Relaxed structures: TiVC2

One point defect at a time was put into TiVC2: C vacancy (next to 4 Ti and 2 V); Ti vacancy. The perfect cell has 32 atoms. Its lattice was held, and the atoms relaxed.

A neutral C vacancy (next to 4 Ti and 2 V) in TiVC2 (P4/mmm), 32-atom cell, relaxed in PBEsol:
{"group": "I4/mmm", "cell": {"a": 8.41, "c": 8.389}, "sites": [["C", "2a", 0, 0, 0], ["C", "4c", 0, 0.5, 0], ["C", "8h", 0.2484, 0.2484, 0.5], ["C", "16n", 0, 0.2477, 0.251], ["Ti", "8i", 0, 0.2515, 0], ["Ti", "8j", 0, 0.2566, 0.5], ["V", "4d", 0, 0.5, 0.25], ["V", "4e", 0, 0, 0.2326], ["V", "8f", 0.25, 0.25, 0.25]]}

A neutral Ti vacancy in TiVC2 (P4/mmm), 32-atom cell, relaxed in PBEsol:
{"group": "I4/mmm", "cell": {"a": 8.41, "c": 8.389}, "sites": [["C", "4d", 0, 0.5, 0.25], ["C", "4e", 0, 0, 0.2479], ["C", "8f", 0.25, 0.25, 0.25], ["C", "8i", 0, 0.2523, 0], ["C", "8j", 0, 0.2488, 0.5], ["Ti", "2b", 0, 0, 0.5], ["Ti", "4c", 0, 0.5, 0], ["Ti", "8h", 0.2479, 0.2479, 0], ["V", "16n", 0, 0.2469, 0.2468]]}
